Ni3Ag3Au2In16 (I222)

This crystal was built from AgIn2 (I4/mcm) by replacing 25% of the Ag by Au in an ordered pattern, then rearranging the Au and Ag atoms into a pattern of space group Ibam, then replacing 50% of the Ag by Ni in an ordered pattern.

How was it computed?
The geometry is from r2SCAN (our DFT code, 500 eV cutoff) under symmetry constraints. Values from the hybrid HSE06 (our DFT code) and PBEsol (our DFT code) follow a separate relaxation.

Computing times, on virtual CPUs of a shared AMD EPYC server
Method | k-points | One run
r2SCAN (our DFT code) | 4×4×4 | 3.2 min on 2 CPUs
r2SCAN (VASP) | 4×4×4 | not given
PBEsol (our DFT code) | 4×4×4 | 1.9 min on 2 CPUs
r2SCAN+rVV10 (our DFT code) | 4×4×4 | 2.2 min on 8 CPUs
HSE06 (our DFT code) | 4×4×4 | 2.2 min on 16 CPUs
One run is the wall time to compute the 24-atom cell from scratch, at fixed geometry with those k-points, plus any analysis of its bands, orbitals and charges, which differs between methods.

The properties listed below are for a state with no moment on Ni. HSE06 tends to make a metal's bands too wide and its moments too large, so a GGA is often nearer to measurement. The density of states is a broadened average over interpolated bands, and can be 20% or more from the value at the Fermi level itself.

What does the calculation predict?
Property | r2SCAN | HSE06 | PBEsol
Formation energy (eV/atom) | −0.090 | −0.105 | −0.100
Volume per atom (Å³) | 20.68 | 20.84 | 20.20
Density of states within 0.4 eV of E_F (states/eV per atom) | 0.40 | 0.34 | 0.41

It has no band gap in r2SCAN. It has none in HSE06 either.

What is known of its stability?
At 0 K, the machine-learned potential SevenNet-l3i5 finds no imaginary vibration at the zone centre. Its r2SCAN energy of mixing from Ag3AuIn8 and Ni3AuIn8 in the Ibam structure is +24 meV/atom.

Where are the atoms?
data_Ni3Ag3Au2In16
_symmetry_space_group_name_H-M 'I222'
_symmetry_Int_Tables_number 23
_cell_length_a 9.544
_cell_length_b 9.545
_cell_length_c 10.895
_cell_angle_alpha 90
_cell_angle_beta 90
_cell_angle_gamma 90
loop_
_atom_site_label
_atom_site_fract_x
_atom_site_fract_y
_atom_site_fract_z
Au1 0 0 0
Ni1 0 0 0.5
Ni2 0 0.5 0.2498
Ag1 0 0 0.2558
Au2 0.5 0 0
Ag2 0 0.5 0
In1 0.0941 0.2489 0.3793
In2 0.0901 0.7412 0.1339
In3 0.2584 0.0895 0.1325
In4 0.2499 0.4059 0.1224